Relaxed structures: TaWMoSi6

In TaWMoSi6, every Ta atom was replaced by Ti, V or Nb. Each began in the structure of TaWMoSi6, and the atoms and the lattice relaxed within its symmetry.

TaWMoSi6 (Fmm2), relaxed in LDA (VASP):
{"group": "Fmm2", "cell": {"a": 4.539, "b": 7.891, "c": 13.61}, "sites": [["Mo", "4a", 0, 0, 0.6656], ["Si", "8c", 0, 0.1656, 0.1659], ["Si", "8c", 0, 0.1658, 0.5011], ["Si", "8c", 0, 0.166, 0.833], ["Ta", "4a", 0, 0, 0.3333], ["W", "4a", 0, 0, 0.001]]}

TaWMoSi6 (Fmm2), relaxed in r2SCAN+SOC (our DFT code):
{"group": "Fmm2", "cell": {"a": 4.568, "b": 7.91, "c": 13.693}, "sites": [["Mo", "4a", 0, 0, 0.6656], ["Si", "8c", 0, 0.1656, 0.1659], ["Si", "8c", 0, 0.1659, 0.5011], ["Si", "8c", 0, 0.1662, 0.833], ["Ta", "4a", 0, 0, 0.3334], ["W", "4a", 0, 0, 0.0009]]}

TaWMoSi6 (Fmm2), relaxed in TM (VASP):
{"group": "Fmm2", "cell": {"a": 4.545, "b": 7.918, "c": 13.628}, "sites": [["Mo", "4a", 0, 0, 0.6657], ["Si", "8c", 0, 0.1666, 0.1659], ["Si", "8c", 0, 0.1668, 0.501], ["Si", "8c", 0, 0.1671, 0.8331], ["Ta", "4a", 0, 0, 0.3333], ["W", "4a", 0, 0, 0.0009]]}

TaWMoSi6 (Fmm2), relaxed in HSE06 (our DFT code):
{"group": "Fmm2", "cell": {"a": 4.559, "b": 7.905, "c": 13.666}, "sites": [["Mo", "4a", 0, 0, 0.6656], ["Si", "8c", 0, 0.1653, 0.1658], ["Si", "8c", 0, 0.1656, 0.5013], ["Si", "8c", 0, 0.166, 0.8329], ["Ta", "4a", 0, 0, 0.3334], ["W", "4a", 0, 0, 0.001]]}

TiWMoSi6 (Fmm2), relaxed in r2SCAN (our DFT code):
{"group": "Fmm2", "cell": {"a": 4.555, "b": 7.887, "c": 13.6}, "sites": [["Mo", "4a", 0, 0, 0.6668], ["Si", "8c", 0, 0.1656, 0.1667], ["Si", "8c", 0, 0.1658, 0.5003], ["Si", "8c", 0, 0.1676, 0.833], ["Ti", "4a", 0, 0, 0.3336], ["W", "4a", 0, 0, 0.9996]]}

TiWMoSi6 (Fmm2), relaxed in r2SCAN+SOC (our DFT code):
{"group": "Fmm2", "cell": {"a": 4.555, "b": 7.885, "c": 13.601}, "sites": [["Mo", "4a", 0, 0, 0.6668], ["Si", "8c", 0, 0.1656, 0.1667], ["Si", "8c", 0, 0.1658, 0.5003], ["Si", "8c", 0, 0.1676, 0.833], ["Ti", "4a", 0, 0, 0.3336], ["W", "4a", 0, 0, 0.9996]]}

TiWMoSi6 (Fmm2), relaxed in TM (VASP):
{"group": "Fmm2", "cell": {"a": 4.529, "b": 7.897, "c": 13.529}, "sites": [["Mo", "4a", 0, 0, 0.6667], ["Si", "8c", 0, 0.1666, 0.1669], ["Si", "8c", 0, 0.1668, 0.5001], ["Si", "8c", 0, 0.1685, 0.833], ["Ti", "4a", 0, 0, 0.3336], ["W", "4a", 0, 0, 0.9997]]}

TiWMoSi6 (Fmm2), relaxed in HSE06 (our DFT code):
{"group": "Fmm2", "cell": {"a": 4.547, "b": 7.87, "c": 13.571}, "sites": [["Mo", "4a", 0, 0, 0.6669], ["Si", "8c", 0, 0.1651, 0.1667], ["Si", "8c", 0, 0.1654, 0.5005], ["Si", "8c", 0, 0.1672, 0.8328], ["Ti", "4a", 0, 0, 0.3336], ["W", "4a", 0, 0, 0.9995]]}

VWMoSi6 (Fmm2), relaxed in r2SCAN (our DFT code):
{"group": "Fmm2", "cell": {"a": 4.5, "b": 7.794, "c": 13.486}, "sites": [["Mo", "4a", 0, 0, 0.6666], ["Si", "8c", 0, 0.1645, 0.169], ["Si", "8c", 0, 0.1648, 0.498], ["Si", "8c", 0, 0.1664, 0.833], ["V", "4a", 0, 0, 0.3333], ["W", "4a", 0, 0, 0.0001]]}

VWMoSi6 (Fmm2), relaxed in r2SCAN+SOC (our DFT code):
{"group": "Fmm2", "cell": {"a": 4.5, "b": 7.792, "c": 13.486}, "sites": [["Mo", "4a", 0, 0, 0.6665], ["Si", "8c", 0, 0.1645, 0.169], ["Si", "8c", 0, 0.1647, 0.498], ["Si", "8c", 0, 0.1664, 0.833], ["V", "4a", 0, 0, 0.3333], ["W", "4a", 0, 0, 0.0001]]}

VWMoSi6 (Fmm2), relaxed in TM (VASP):
{"group": "Fmm2", "cell": {"a": 4.481, "b": 7.801, "c": 13.432}, "sites": [["Mo", "4a", 0, 0, 0.6665], ["Si", "8c", 0, 0.1653, 0.1689], ["Si", "8c", 0, 0.1656, 0.498], ["Si", "8c", 0, 0.167, 0.833], ["V", "4a", 0, 0, 0.3335], ["W", "4a", 0, 0, 0.0002]]}

VWMoSi6 (Fmm2), relaxed in HSE06 (our DFT code):
{"group": "Fmm2", "cell": {"a": 4.49, "b": 7.782, "c": 13.441}, "sites": [["Mo", "4a", 0, 0, 0.6665], ["Si", "8c", 0, 0.164, 0.1693], ["Si", "8c", 0, 0.1643, 0.4979], ["Si", "8c", 0, 0.1657, 0.8329], ["V", "4a", 0, 0, 0.3333], ["W", "4a", 0, 0, 0.0002]]}

NbWMoSi6 (Fmm2), relaxed in LDA (VASP):
{"group": "Fmm2", "cell": {"a": 4.536, "b": 7.902, "c": 13.606}, "sites": [["Mo", "4a", 0, 0, 0.6657], ["Nb", "4a", 0, 0, 0.3333], ["Si", "8c", 0, 0.1656, 0.166], ["Si", "8c", 0, 0.1657, 0.501], ["Si", "8c", 0, 0.1657, 0.833], ["W", "4a", 0, 0, 0.001]]}

NbWMoSi6 (Fmm2), relaxed in r2SCAN+SOC (our DFT code):
{"group": "Fmm2", "cell": {"a": 4.568, "b": 7.926, "c": 13.7}, "sites": [["Mo", "4a", 0, 0, 0.6656], ["Nb", "4a", 0, 0, 0.3334], ["Si", "8c", 0, 0.1657, 0.1659], ["Si", "8c", 0, 0.1659, 0.8331], ["Si", "8c", 0, 0.1659, 0.5011], ["W", "4a", 0, 0, 0.001]]}

NbWMoSi6 (Fmm2), relaxed in TM (VASP):
{"group": "Fmm2", "cell": {"a": 4.543, "b": 7.931, "c": 13.627}, "sites": [["Mo", "4a", 0, 0, 0.6657], ["Nb", "4a", 0, 0, 0.3334], ["Si", "8c", 0, 0.1666, 0.166], ["Si", "8c", 0, 0.1668, 0.8331], ["Si", "8c", 0, 0.1668, 0.5009], ["W", "4a", 0, 0, 0.0009]]}

NbWMoSi6 (Fmm2), relaxed in HSE06 (our DFT code):
{"group": "Fmm2", "cell": {"a": 4.554, "b": 7.915, "c": 13.661}, "sites": [["Mo", "4a", 0, 0, 0.6656], ["Nb", "4a", 0, 0, 0.3333], ["Si", "8c", 0, 0.1653, 0.1659], ["Si", "8c", 0, 0.1656, 0.8329], ["Si", "8c", 0, 0.1656, 0.5012], ["W", "4a", 0, 0, 0.001]]}
